Relaxed structures: Cd3S2Se

Films of Cd3S2Se with (010) faces were cut to different thicknesses. Each has the bulk's composition, and bare surfaces. Indices refer to the conventional cell of the ordered crystal (Cc). On the hexagonal axes of the simpler crystal in which S and Se aren't told apart, (010) is of the type {10-10}. The in-plane lattice was held at the bulk's, and all atoms relaxed.

Cd3S2Se (Cc), relaxed in HSE06 (VASP):
{"group": "Cc", "cell": {"a": 12.692, "b": 7.327, "c": 8.076, "beta": 121.57}, "sites": [["Cd", "4a", 0.0784, 0.4131, 0.5022], ["Cd", "4a", 0.2484, 0.0734, 0.9916], ["Cd", "4a", 0.4232, 0.4097, 0.5059], ["S", "4a", 0.1246, 0.082, 0.6199], ["S", "4a", 0.458, 0.0818, 0.6282], ["Se", "4a", 0.2903, 0.4143, 0.1213]]}

Cd3S2Se (Cc), relaxed in PBEsol (Quantum ESPRESSO):
{"group": "Cc", "cell": {"a": 12.564, "b": 7.257, "c": 7.999, "beta": 121.51}, "sites": [["Cd", "4a", 0.0766, 0.0909, 0.9941], ["Cd", "4a", 0.2517, 0.4271, 0.5094], ["Cd", "4a", 0.4217, 0.087, 0.9973], ["S", "4a", 0.0418, 0.4184, 0.8708], ["S", "4a", 0.3754, 0.4181, 0.8805], ["Se", "4a", 0.2097, 0.086, 0.3789]]}

Cd3S2Se (Cc), relaxed in r2SCAN (VASP):
{"group": "Cc", "cell": {"a": 12.671, "b": 7.32, "c": 8.064, "beta": 121.53}, "sites": [["Cd", "4a", 0.0768, 0.0906, 0.9941], ["Cd", "4a", 0.2517, 0.427, 0.5092], ["Cd", "4a", 0.4215, 0.0867, 0.9972], ["S", "4a", 0.0418, 0.4182, 0.871], ["S", "4a", 0.3754, 0.418, 0.8806], ["Se", "4a", 0.2097, 0.0862, 0.3789]]}

The (010) surface of Cd3S2Se (Cc), 3.6 Å film, relaxed in HSE06 (VASP):
12
Lattice="10.9086 0.0084 0 -1.0662 8.0054 0 0 0 14.3194" pbc="T T F"
Se 3.104 1.22 6.109
S 6.386 3.916 6.39
S 9.645 6.544 6.396
Cd 0.691 0.778 6.945
Cd 4.023 3.477 6.995
Cd 7.282 6.139 7.009
Cd 7.815 2.136 7.31
Cd 3.489 7.48 7.324
Cd 0.158 4.78 7.375
S 10.178 2.541 7.923
S 5.853 7.919 7.929
Se 2.571 5.223 8.21

The (010) surface of Cd3S2Se (Cc), 3.6 Å film, relaxed in PBEsol (Quantum ESPRESSO):
12
Lattice="10.8074 0.0012 0 -1.0616 7.9284 0 0 0 14.3194" pbc="T T F"
Se 3.076 1.203 6.092
S 6.328 3.868 6.365
S 9.553 6.474 6.367
Cd 0.681 0.776 6.949
Cd 3.982 3.442 6.996
Cd 7.21 6.075 7.007
Cd 7.74 2.111 7.313
Cd 3.451 7.406 7.323
Cd 0.15 4.741 7.37
S 10.084 2.51 7.952
S 5.797 7.833 7.954
Se 2.545 5.167 8.227

The (010) surface of Cd3S2Se (Cc), 3.6 Å film, relaxed in r2SCAN (VASP):
12
Lattice="10.8962 0.0052 0 -1.0674 7.993 0 0 0 14.3194" pbc="T T F"
Se 3.1 1.217 6.096
S 6.377 3.907 6.374
S 9.632 6.531 6.379
Cd 0.691 0.777 6.95
Cd 4.016 3.469 7
Cd 7.272 6.128 7.012
Cd 7.805 2.131 7.307
Cd 3.483 7.466 7.32
Cd 0.158 4.774 7.37
S 10.166 2.534 7.94
S 5.844 7.904 7.946
Se 2.567 5.213 8.223

The (010) surface of Cd3S2Se (Cc), 7.3 Å film, relaxed in HSE06 (VASP):
24
Lattice="10.9086 0.0084 0 -1.0662 8.0054 0 0 0 17.9473" pbc="T T F"
Se 2.987 1.348 6.154
S 6.348 3.978 6.359
S 9.549 6.664 6.355
Cd 3.459 7.58 7.112
Cd 7.779 2.215 7.23
Cd 0.032 4.838 7.168
Cd 0.883 0.548 7.51
Cd 4.242 3.218 7.488
Cd 7.424 5.952 7.485
S 10.16 2.581 7.915
Se 2.522 5.263 7.856
S 5.812 7.968 7.897
S 4.706 2.576 10.032
Se 7.976 5.268 10.092
S 0.358 7.964 10.051
Cd 6.338 0.553 10.437
Cd 9.697 3.222 10.459
Cd 1.97 5.947 10.462
Cd 2.324 2.211 10.717
Cd 5.487 4.842 10.779
Cd 8.913 7.584 10.835
S 0.894 3.974 11.588
S 4.094 6.66 11.593
Se 8.441 1.352 11.794

The (010) surface of Cd3S2Se (Cc), 7.3 Å film, relaxed in PBEsol (Quantum ESPRESSO):
24
Lattice="10.8074 0.0012 0 -1.0616 7.9284 0 0 0 17.9473" pbc="T T F"
Se 2.949 1.34 6.162
S 6.282 3.942 6.366
S 9.449 6.6 6.361
Cd 0.012 4.807 7.225
Cd 3.407 7.523 7.167
Cd 7.695 2.209 7.286
Cd 0.888 0.527 7.543
Cd 4.216 3.162 7.521
Cd 7.358 5.882 7.52
S 10.075 2.536 7.928
Se 2.504 5.197 7.865
S 5.76 7.881 7.909
S 4.671 2.535 10.02
S 0.356 7.88 10.039
Se 7.907 5.197 10.082
Cd 6.292 0.528 10.404
Cd 9.62 3.163 10.426
Cd 1.954 5.881 10.428
Cd 2.291 2.209 10.661
Cd 5.416 4.807 10.722
Cd 8.811 7.523 10.781
S 0.879 3.942 11.582
S 4.046 6.6 11.586
Se 8.353 1.34 11.786

The (010) surface of Cd3S2Se (Cc), 7.3 Å film, relaxed in r2SCAN (VASP):
24
Lattice="10.8962 0.0052 0 -1.0674 7.993 0 0 0 17.9473" pbc="T T F"
Se 2.98 1.345 6.14
S 6.338 3.974 6.347
S 9.533 6.653 6.344
Cd 3.442 7.579 7.144
Cd 0.02 4.84 7.201
Cd 7.762 2.226 7.263
Cd 0.89 0.538 7.514
Cd 4.244 3.198 7.49
Cd 7.416 5.937 7.491
S 10.155 2.564 7.925
Se 2.523 5.245 7.86
S 5.808 7.951 7.904
S 4.707 2.561 10.022
S 0.36 7.948 10.043
Se 7.971 5.248 10.087
Cd 6.339 0.541 10.433
Cd 9.692 3.201 10.458
Cd 1.968 5.935 10.456
Cd 2.314 2.223 10.684
Cd 5.468 4.843 10.747
Cd 8.891 7.581 10.803
S 0.89 3.971 11.6
S 4.084 6.65 11.603
Se 8.428 1.347 11.807

The (010) surface of Cd3S2Se (Cc), 10.9 Å film, relaxed in HSE06 (VASP):
36
Lattice="10.9086 0.0084 0 -1.0662 8.0054 0 0 0 21.5752" pbc="T T F"
Se 2.94 1.417 6.18
S 6.293 4.014 6.367
S 9.518 6.724 6.355
Cd 3.414 7.614 7.035
Cd 0.013 4.884 7.092
Cd 7.75 2.248 7.168
Cd 7.404 5.972 7.491
Cd 0.876 0.563 7.577
Cd 4.232 3.23 7.579
S 10.146 2.616 7.808
Se 2.501 5.293 7.802
S 5.775 7.991 7.804
S 4.686 2.579 10.077
Se 7.96 5.285 10.065
S 0.359 7.985 10.081
Cd 6.273 0.548 10.281
Cd 9.691 3.273 10.276
Cd 1.965 5.991 10.344
Cd 2.498 1.989 11.231
Cd 5.74 4.551 11.294
Cd 9.157 7.276 11.299
Se 8.494 1.283 11.511
S 0.892 3.983 11.494
S 4.153 6.581 11.498
Se 3.034 1.29 13.773
S 6.308 3.988 13.771
S 9.613 6.618 13.767
Cd 0.343 4.566 13.999
Cd 3.699 7.232 13.996
Cd 7.937 1.969 14.084
Cd 7.217 6.251 14.408
Cd 0.546 0.881 14.483
Cd 3.947 3.611 14.54
S 6.826 0.012 15.209
S 10.051 2.721 15.22
Se 2.406 5.42 15.395

The (010) surface of Cd3S2Se (Cc), 10.9 Å film, relaxed in PBEsol (Quantum ESPRESSO):
36
Lattice="10.8074 0.0012 0 -1.0616 7.9284 0 0 0 21.5752" pbc="T T F"
Se 2.901 1.41 6.207
S 6.225 3.973 6.389
S 9.421 6.662 6.377
Cd 3.36 7.558 7.121
Cd -0.008 4.856 7.179
Cd 7.667 2.242 7.252
Cd 7.331 5.908 7.519
Cd 0.874 0.549 7.62
Cd 4.201 3.179 7.624
S 10.061 2.573 7.844
Se 2.483 5.226 7.838
S 5.724 7.903 7.84
S 4.646 2.539 10.083
Se 7.885 5.228 10.06
S 0.354 7.907 10.086
Cd 6.221 0.529 10.286
Cd 9.603 3.234 10.279
Cd 1.944 5.933 10.346
Cd 2.475 1.969 11.229
Cd 5.69 4.493 11.289
Cd 9.072 7.198 11.296
Se 8.416 1.264 11.515
S 0.885 3.943 11.49
S 4.116 6.503 11.492
Se 3.014 1.262 13.737
S 6.254 3.939 13.736
S 9.53 6.537 13.731
Cd 0.344 4.513 13.955
Cd 3.671 7.143 13.952
Cd 7.862 1.943 14.056
Cd 7.136 6.206 14.323
Cd 0.522 0.892 14.396
Cd 3.891 3.594 14.454
S 6.756 0.009 15.187
S 9.951 2.698 15.198
Se 2.371 5.375 15.368

The (010) surface of Cd3S2Se (Cc), 10.9 Å film, relaxed in r2SCAN (VASP):
36
Lattice="10.8962 0.0052 0 -1.0674 7.993 0 0 0 21.5752" pbc="T T F"
Se 2.932 1.416 6.167
S 9.5 6.718 6.342
S 6.28 4.008 6.353
Cd -0.002 4.893 7.131
Cd 3.395 7.613 7.072
Cd 7.733 2.258 7.204
Cd 7.391 5.961 7.485
Cd 0.878 0.561 7.575
Cd 4.229 3.214 7.578
S 10.139 2.604 7.819
Se 2.5 5.276 7.814
S 5.769 7.974 7.814
S 4.686 2.562 10.069
Se 7.954 5.271 10.053
S 0.361 7.972 10.072
Cd 6.272 0.534 10.288
Cd 9.685 3.261 10.283
Cd 1.964 5.982 10.349
Cd 2.498 1.986 11.226
Cd 5.739 4.53 11.287
Cd 9.151 7.258 11.293
Se 8.487 1.274 11.522
S 0.894 3.976 11.503
S 4.152 6.558 11.506
Se 3.034 1.279 13.761
S 6.303 3.977 13.761
S 9.606 6.6 13.756
Cd 0.344 4.557 14
Cd 3.696 7.211 13.997
Cd 7.925 1.964 14.091
Cd 0.532 0.896 14.445
Cd 7.199 6.255 14.371
Cd 3.929 3.616 14.503
S 6.814 0.011 15.222
S 10.034 2.721 15.234
Se 2.398 5.412 15.408
